Relaxed structures: Zr4InN2

One point defect at a time was put into Zr4InN2: N vacancy; Zr vacancy (3-fold site). The perfect cell has 28 atoms. Its lattice was held, and the atoms relaxed.

Zr4InN2 (Cmcm), relaxed in r2SCAN:
{"group": "Cmcm", "cell": {"a": 3.431, "b": 11.417, "c": 11.836}, "sites": [["In", "4c", 0, 0.1098, 0.75], ["N", "8f", 0, 0.3678, 0.561], ["Zr", "4a", 0, 0, 0], ["Zr", "4c", 0, 0.4103, 0.75], ["Zr", "8f", 0, 0.2561, 0.0998]]}

Zr4InN2 (started in Cmcm), relaxed in PBEsol (doubtful: it relaxed to a cell whose proportions differ from the given one's by over 8%):
{"group": "P2_1/m", "cell": {"a": 3.4, "b": 11.768, "c": 5.897, "beta": 106.75}, "sites": [["In", "2e", 0.1105, 0.25, 0.2209], ["N", "4f", 0.3679, 0.0607, 0.7359], ["Zr", "2a", 0, 0, 0], ["Zr", "2e", 0.41, 0.25, 0.8199], ["Zr", "4f", 0.2557, 0.5995, 0.5117]]}

A neutral N vacancy in Zr4InN2 (Cmcm), 28-atom cell, relaxed in r2SCAN:
27
Lattice="-1.7156 5.7087 0 6.8623 0 0 -3.4312 0 -11.8356" pbc="T T T"
N -0.005 4.237 -11.133
Zr -1.644 2.744 -10.674
Zr 1.635 2.755 -10.634
In -0.037 1.213 -8.877
In 3.454 1.276 -8.907
Zr 0.008 4.708 -8.895
Zr -3.453 4.625 -8.805
Zr -1.699 2.767 -7.083
Zr 1.694 2.762 -7.09
N 0 4.196 -6.637
N 3.427 4.168 -6.613
Zr -1.71 5.685 -5.92
Zr 1.707 5.69 -5.914
N -1.719 1.507 -5.197
N 1.718 1.501 -5.182
Zr 0.003 2.909 -4.72
Zr 3.426 2.921 -4.735
Zr 5.148 1.033 -2.966
In -1.708 4.47 -2.973
In 1.713 4.468 -2.972
Zr 1.721 1.026 -2.926
Zr 0 2.926 -1.181
Zr 3.44 2.982 -1.189
N 1.731 1.489 -0.705
N 5.143 1.516 -0.727
Zr 3.543 0.076 -0.052
Zr 6.775 0.071 -0.038

A neutral N vacancy in Zr4InN2 (Cmcm), 28-atom cell, relaxed in PBEsol (doubtful: it relaxed to a cell whose proportions differ from the given one's by over 8%):
27
Lattice="-1.7001 5.6471 0 6.8004 0 0 -3.4002 0 -11.7683" pbc="T T T"
N -0.002 4.196 -11.071
Zr -1.639 2.719 -10.615
Zr 1.63 2.732 -10.58
In 3.42 1.265 -8.856
In -0.03 1.211 -8.831
Zr 0.007 4.648 -8.842
Zr -3.42 4.58 -8.748
Zr -1.687 2.74 -7.041
Zr 1.682 2.735 -7.046
N 0 4.149 -6.597
N 3.396 4.123 -6.571
Zr -1.694 5.625 -5.883
Zr 1.692 5.629 -5.878
N -1.702 1.485 -5.17
N 1.702 1.479 -5.156
Zr 0.003 2.873 -4.699
Zr 3.396 2.881 -4.711
In -1.694 4.414 -2.956
In 1.698 4.413 -2.957
Zr 1.704 1.018 -2.909
Zr 5.102 1.028 -2.946
Zr 0.003 2.89 -1.174
Zr 3.406 2.946 -1.178
N 1.716 1.472 -0.698
N 5.095 1.506 -0.721
Zr 3.509 0.074 -0.056
Zr 6.711 0.073 -0.044

A neutral Zr vacancy (3-fold site) in Zr4InN2 (Cmcm), 28-atom cell, relaxed in r2SCAN:
27
Lattice="-1.7156 5.7087 0 6.8623 0 0 -3.4312 0 -11.8356" pbc="T T T"
N -3.426 4.208 -11.147
N -0.007 4.209 -11.108
Zr -1.728 2.77 -10.632
Zr 1.732 2.809 -10.647
Zr -3.421 4.74 -8.914
In 0.039 1.332 -8.779
In 3.394 1.293 -8.823
Zr -0.003 4.666 -8.835
Zr -1.811 2.787 -6.949
Zr 1.824 2.832 -6.898
N 3.437 4.298 -6.689
N 0.001 4.19 -6.581
Zr -1.721 5.669 -5.964
Zr 3.444 0.103 -5.904
N -1.63 1.442 -5.217
N 1.63 1.405 -5.193
Zr -0.005 2.855 -4.691
In 1.937 4.32 -3.143
In -1.915 4.372 -3.111
Zr 1.748 0.921 -3.011
Zr 5.079 1.099 -3.01
Zr 0.008 2.98 -1.274
Zr 3.415 2.91 -1.128
N 1.682 1.515 -0.726
N 5.169 1.537 -0.711
Zr 0.001 0.035 -0.036
Zr 1.715 5.701 -0.003

A neutral Zr vacancy (3-fold site) in Zr4InN2 (Cmcm), 28-atom cell, relaxed in PBEsol (doubtful: it relaxed to a cell whose proportions differ from the given one's by over 8%):
27
Lattice="-1.7001 5.6471 0 6.8004 0 0 -3.4002 0 -11.7683" pbc="T T T"
N -3.395 4.166 -11.089
N -0.006 4.164 -11.044
Zr -1.714 2.745 -10.58
Zr 1.717 2.782 -10.592
Zr -3.389 4.684 -8.868
In 3.367 1.287 -8.771
Zr -0.006 4.615 -8.785
In 0.035 1.328 -8.726
Zr -1.792 2.767 -6.906
Zr 1.802 2.805 -6.857
N 3.403 4.255 -6.639
N 0 4.146 -6.534
Zr 3.411 0.089 -5.872
Zr -1.707 5.611 -5.93
N -1.633 1.433 -5.18
N 1.63 1.399 -5.155
Zr -0.005 2.817 -4.666
In -1.896 4.32 -3.099
In 1.926 4.257 -3.139
Zr 1.736 0.904 -2.996
Zr 5.031 1.084 -2.993
Zr 0.009 2.94 -1.26
Zr 3.385 2.881 -1.119
N 1.671 1.495 -0.728
N 5.121 1.52 -0.71
Zr -0.001 0.031 -0.034
Zr 1.702 5.644 -0.001
